Relaxed structures: HgZnSeTe

In HgZnSeTe, a fraction x of the Te atoms was replaced by S. Every composition used one cell of 12 atoms with 3 of these sites, and the atoms and the lattice relaxed.

HgZnSeTe (P3m1), relaxed in PBE (our DFT code):
{"group": "P3m1", "cell": {"a": 4.39, "c": 7.192}, "sites": [["Hg", "1c", "2/3", "1/3", 0.4929], ["Se", "1b", "1/3", "2/3", 0.3567], ["Te", "1c", "2/3", "1/3", 0.8884], ["Zn", "1b", "1/3", "2/3", 0.012]]}

HgZnSeTe (P3m1), relaxed in r2SCAN+D3(BJ) (our DFT code):
{"group": "P3m1", "cell": {"a": 4.307, "c": 7.08}, "sites": [["Hg", "1c", "2/3", "1/3", 0.4944], ["Se", "1b", "1/3", "2/3", 0.3557], ["Te", "1c", "2/3", "1/3", 0.8884], ["Zn", "1b", "1/3", "2/3", 0.0115]]}

HgZnSeTe (P3m1), relaxed in PBE+D3(BJ) (SIESTA):
{"group": "P3m1", "cell": {"a": 4.358, "c": 7.117}, "sites": [["Hg", "1b", "1/3", "2/3", 0.5092], ["Se", "1c", "2/3", "1/3", 0.6403], ["Te", "1b", "1/3", "2/3", 0.1126], ["Zn", "1c", "2/3", "1/3", 0.9879]]}

Hg3Zn3Se3Te2S (P31m), relaxed in PBE (our DFT code):
{"group": "P31m", "cell": {"a": 7.436, "c": 7.076}, "sites": [["Hg", "1a", 0, 0, 0.4759], ["Hg", "2b", "1/3", "2/3", 0.5094], ["S", "1a", 0, 0, 0.1071], ["Se", "3c", 0, 0.3239, 0.6458], ["Te", "2b", "1/3", "2/3", 0.1106], ["Zn", "3c", 0, 0.3047, 0.9966]]}

Hg3Zn3Se3Te2S (P31m), relaxed in r2SCAN+D3(BJ) (our DFT code):
{"group": "P31m", "cell": {"a": 7.292, "c": 6.974}, "sites": [["Hg", "1a", 0, 0, 0.4697], ["Hg", "2b", "1/3", "2/3", 0.5097], ["S", "1a", 0, 0, 0.1057], ["Se", "3c", 0, 0.6776, 0.6472], ["Te", "2b", "1/3", "2/3", 0.1117], ["Zn", "3c", 0, 0.6945, 0.9967]]}

Hg3Zn3Se3Te2S (P31m), relaxed in PBE+D3(BJ) (SIESTA):
{"group": "P31m", "cell": {"a": 7.376, "c": 7.011}, "sites": [["Hg", "1a", 0, 0, 0.4689], ["Hg", "2b", "1/3", "2/3", 0.5136], ["S", "1a", 0, 0, 0.1052], ["Se", "3c", 0, 0.6783, 0.644], ["Te", "2b", "1/3", "2/3", 0.1122], ["Zn", "3c", 0, 0.6951, 0.9975]]}

Hg3Zn3Se3TeS2 (P31m), relaxed in PBE (our DFT code):
{"group": "P31m", "cell": {"a": 7.265, "c": 6.979}, "sites": [["Hg", "1a", 0, 0, 0.5156], ["Hg", "2b", "1/3", "2/3", 0.475], ["S", "2b", "1/3", "2/3", 0.1064], ["Se", "3c", 0, 0.3442, 0.6486], ["Te", "1a", 0, 0, 0.1126], ["Zn", "3c", 0, 0.3617, 0.0044]]}

Hg3Zn3Se3TeS2 (P31m), relaxed in r2SCAN+D3(BJ) (our DFT code):
{"group": "P31m", "cell": {"a": 7.121, "c": 6.885}, "sites": [["Hg", "1a", 0, 0, 0.5169], ["Hg", "2b", "1/3", "2/3", 0.4713], ["S", "2b", "1/3", "2/3", 0.1056], ["Se", "3c", 0, 0.3455, 0.6506], ["Te", "1a", 0, 0, 0.1145], ["Zn", "3c", 0, 0.3614, 0.0044]]}

HgZnSeS (P3m1), relaxed in PBE (our DFT code):
{"group": "P3m1", "cell": {"a": 4.098, "c": 6.897}, "sites": [["Hg", "1b", "1/3", "2/3", 0.478], ["S", "1b", "1/3", "2/3", 0.1081], ["Se", "1c", "2/3", "1/3", 0.6523], ["Zn", "1c", "2/3", "1/3", 0.0116]]}

HgZnSeS (P3m1), relaxed in r2SCAN+D3(BJ) (our DFT code):
{"group": "P3m1", "cell": {"a": 4.015, "c": 6.81}, "sites": [["Hg", "1c", "2/3", "1/3", 0.5245], ["S", "1c", "2/3", "1/3", 0.8921], ["Se", "1b", "1/3", "2/3", 0.3452], ["Zn", "1b", "1/3", "2/3", 0.9882]]}
